Crystal record: NaLiSc2Se4 (I-4)

This crystal was built from NaLiGa2Se4 (I-4) by replacing Ga by Sc.

How was it computed?
The geometry is from r2SCAN (our DFT code, 500 eV cutoff) under symmetry constraints. Single-point runs followed with the hybrid HSE06 (our DFT code). Values from PBEsol (our DFT code) follow a separate relaxation.

Computing times, on virtual CPUs of a shared AMD EPYC server
Method | k-points | One run
r2SCAN (our DFT code) | 5×5×5 | 54 s on 1 CPU
PBEsol (our DFT code) | 5×5×5 | 30 s on 1 CPU
SCAN (GPAW) | 5×5×5 | not given
DD-RSH-CAM (VASP) | 3×3×3 | not given
HSE06 (our DFT code) | 3×3×3 | 57 s on 1 CPU
One run is the wall time to compute the 8-atom cell from scratch, at fixed geometry with those k-points, plus any analysis of its bands, orbitals and charges, which differs between methods. One run of DD-RSH-CAM (VASP) leaves out the run for its permittivity.

Where are the atoms?
data_NaLiSc2Se4
_symmetry_space_group_name_H-M 'I-4'
_symmetry_Int_Tables_number 82
_cell_length_a 6.285
_cell_length_b 6.285
_cell_length_c 11.576
_cell_angle_alpha 90
_cell_angle_beta 90
_cell_angle_gamma 90
loop_
_atom_site_label
_atom_site_fract_x
_atom_site_fract_y
_atom_site_fract_z
Li1 0.5 0 0.25
Na1 0 0 0
Sc1 0 0 0.5
Sc2 0 0.5 0.25
Se1 0.2252 0.2357 0.367

What does the calculation predict?
Band gap (eV): r2SCAN gives 2.78, HSE06 gives 3.39, PBEsol gives 2.43
Formation energy (eV/atom): r2SCAN gives −1.628, PBEsol gives −1.356
Volume per atom (Å³): r2SCAN gives 28.58, PBEsol gives 27.90
Mean static permittivity: r2SCAN gives 7.3, PBEsol gives 7.9
Bulk modulus (GPa): PBEsol gives 29
Harmonic-mean electron mass (m_e): r2SCAN gives 1.469, PBEsol gives 1.649

In r2SCAN the gap is indirect; the valence edge is mainly Se p; the conduction edge is mainly Sc d. The hybrid DD-RSH-CAM in the program VASP disagrees on the band gap, giving 4.30 eV. The machine-learned potential PET-OMAD-S+D3(BJ) has no result, as it relaxes the crystal to another structure.

What is known of its stability?
At 0 K, r2SCAN finds no imaginary vibration at the zone centre.